Relaxed structures: MgZnO2

A uniaxial stress strained MgZnO2 along [0001]. Positive strain is tensile. The atoms and the rest of the lattice relaxed, so that the only stress is the imposed one.

MgZnO2 (P-6m2), relaxed in revPBE+D3(BJ) (SIESTA):
{"group": "P-6m2", "cell": {"a": 3.499, "c": 4.291}, "sites": [["Mg", "1a", 0, 0, 0], ["O", "1b", 0, 0, 0.5], ["O", "1c", "1/3", "2/3", 0], ["Zn", "1d", "1/3", "2/3", 0.5]]}

MgZnO2 (P-6m2), -0.8% uniaxial strain along [0001], relaxed in PBEsol (VASP):
{"group": "P-6m2", "cell": {"a": 3.484, "c": 4.247}, "sites": [["Mg", "1a", 0, 0, 0], ["O", "1b", 0, 0, 0.5], ["O", "1c", "1/3", "2/3", 0], ["Zn", "1d", "1/3", "2/3", 0.5]]}

MgZnO2 (P-6m2), -0.8% uniaxial strain along [0001], relaxed in PBEsol+D3(BJ) (GPAW):
{"group": "P-6m2", "cell": {"a": 3.462, "c": 4.214}, "sites": [["Mg", "1a", 0, 0, 0], ["O", "1b", 0, 0, 0.5], ["O", "1c", "1/3", "2/3", 0], ["Zn", "1d", "1/3", "2/3", 0.5]]}

MgZnO2 (P-6m2), -0.8% uniaxial strain along [0001], relaxed in r2SCAN (VASP):
{"group": "P-6m2", "cell": {"a": 3.48, "c": 4.237}, "sites": [["Mg", "1a", 0, 0, 0], ["O", "1b", 0, 0, 0.5], ["O", "1c", "1/3", "2/3", 0], ["Zn", "1d", "1/3", "2/3", 0.5]]}

MgZnO2 (P-6m2), -0.8% uniaxial strain along [0001], relaxed in revPBE+D3(BJ) (SIESTA):
{"group": "P-6m2", "cell": {"a": 3.505, "c": 4.257}, "sites": [["Mg", "1a", 0, 0, 0], ["O", "1b", 0, 0, 0.5], ["O", "1c", "1/3", "2/3", 0], ["Zn", "1d", "1/3", "2/3", 0.5]]}

MgZnO2 (P-6m2), +0.8% uniaxial strain along [0001], relaxed in PBEsol (VASP):
{"group": "P-6m2", "cell": {"a": 3.467, "c": 4.315}, "sites": [["Mg", "1a", 0, 0, 0], ["O", "1b", 0, 0, 0.5], ["O", "1c", "1/3", "2/3", 0], ["Zn", "1d", "1/3", "2/3", 0.5]]}

MgZnO2 (P-6m2), +0.8% uniaxial strain along [0001], relaxed in PBEsol+D3(BJ) (GPAW):
{"group": "P-6m2", "cell": {"a": 3.446, "c": 4.282}, "sites": [["Mg", "1a", 0, 0, 0], ["O", "1b", 0, 0, 0.5], ["O", "1c", "1/3", "2/3", 0], ["Zn", "1d", "1/3", "2/3", 0.5]]}

MgZnO2 (P-6m2), +0.8% uniaxial strain along [0001], relaxed in r2SCAN (VASP):
{"group": "P-6m2", "cell": {"a": 3.463, "c": 4.306}, "sites": [["Mg", "1a", 0, 0, 0], ["O", "1b", 0, 0, 0.5], ["O", "1c", "1/3", "2/3", 0], ["Zn", "1d", "1/3", "2/3", 0.5]]}

MgZnO2 (P-6m2), +0.8% uniaxial strain along [0001], relaxed in revPBE+D3(BJ) (SIESTA):
{"group": "P-6m2", "cell": {"a": 3.492, "c": 4.326}, "sites": [["Mg", "1a", 0, 0, 0], ["O", "1b", 0, 0, 0.5], ["O", "1c", "1/3", "2/3", 0], ["Zn", "1d", "1/3", "2/3", 0.5]]}

MgZnO2 (P-6m2), +1.6% uniaxial strain along [0001], relaxed in PBEsol (VASP):
{"group": "P-6m2", "cell": {"a": 3.459, "c": 4.35}, "sites": [["Mg", "1a", 0, 0, 0], ["O", "1b", 0, 0, 0.5], ["O", "1c", "1/3", "2/3", 0], ["Zn", "1d", "1/3", "2/3", 0.5]]}

MgZnO2 (P-6m2), +1.6% uniaxial strain along [0001], relaxed in PBEsol+D3(BJ) (GPAW):
{"group": "P-6m2", "cell": {"a": 3.439, "c": 4.316}, "sites": [["Mg", "1a", 0, 0, 0], ["O", "1b", 0, 0, 0.5], ["O", "1c", "1/3", "2/3", 0], ["Zn", "1d", "1/3", "2/3", 0.5]]}

MgZnO2 (P-6m2), +1.6% uniaxial strain along [0001], relaxed in r2SCAN (VASP):
{"group": "P-6m2", "cell": {"a": 3.455, "c": 4.34}, "sites": [["Mg", "1a", 0, 0, 0], ["O", "1b", 0, 0, 0.5], ["O", "1c", "1/3", "2/3", 0], ["Zn", "1d", "1/3", "2/3", 0.5]]}

MgZnO2 (P-6m2), +1.6% uniaxial strain along [0001], relaxed in revPBE+D3(BJ) (SIESTA):
{"group": "P-6m2", "cell": {"a": 3.484, "c": 4.36}, "sites": [["Mg", "1a", 0, 0, 0], ["O", "1b", 0, 0, 0.5], ["O", "1c", "1/3", "2/3", 0], ["Zn", "1d", "1/3", "2/3", 0.5]]}

MgZnO2 (P-6m2), +1.6% uniaxial strain along [0001], other dimensions held, relaxed in PBEsol (VASP):
{"group": "P-6m2", "cell": {"a": 3.475, "c": 4.35}, "sites": [["Mg", "1a", 0, 0, 0], ["O", "1b", 0, 0, 0.5], ["O", "1c", "1/3", "2/3", 0], ["Zn", "1d", "1/3", "2/3", 0.5]]}

MgZnO2 (P-6m2), +1.6% uniaxial strain along [0001], other dimensions held, relaxed in PBEsol+D3(BJ) (GPAW):
{"group": "P-6m2", "cell": {"a": 3.454, "c": 4.316}, "sites": [["Mg", "1a", 0, 0, 0], ["O", "1b", 0, 0, 0.5], ["O", "1c", "1/3", "2/3", 0], ["Zn", "1d", "1/3", "2/3", 0.5]]}

MgZnO2 (P-6m2), +1.6% uniaxial strain along [0001], other dimensions held, relaxed in r2SCAN (VASP):
{"group": "P-6m2", "cell": {"a": 3.471, "c": 4.34}, "sites": [["Mg", "1a", 0, 0, 0], ["O", "1b", 0, 0, 0.5], ["O", "1c", "1/3", "2/3", 0], ["Zn", "1d", "1/3", "2/3", 0.5]]}

MgZnO2 (P-6m2), +1.6% uniaxial strain along [0001], other dimensions held, relaxed in revPBE+D3(BJ) (SIESTA):
{"group": "P-6m2", "cell": {"a": 3.499, "c": 4.36}, "sites": [["Mg", "1a", 0, 0, 0], ["O", "1b", 0, 0, 0.5], ["O", "1c", "1/3", "2/3", 0], ["Zn", "1d", "1/3", "2/3", 0.5]]}
